Relaxed structures: WO3

In WO3, every O atom was replaced by S or Se. Each began in the structure of WO3, and the atoms and the lattice relaxed within its symmetry.

WS3 (P4/ncc), relaxed in r2SCAN (VASP):
{"group": "P4/ncc", "origin": 2, "cell": {"a": 5.814, "c": 11.918}, "sites": [["S", "4c", 0.25, 0.25, 0.0194], ["S", "8f", 0.1108, 0.6108, 0.25], ["W", "4c", 0.25, 0.25, 0.1964]]}

WSe3 (P4/ncc), unstable to distortion according to a learned potential, relaxed in r2SCAN (VASP):
{"group": "P4/ncc", "origin": 2, "cell": {"a": 6.193, "c": 12.55}, "sites": [["Se", "4c", 0.25, 0.25, 0.0184], ["Se", "8f", 0.1028, 0.6028, 0.25], ["W", "4c", 0.25, 0.25, 0.1969]]}
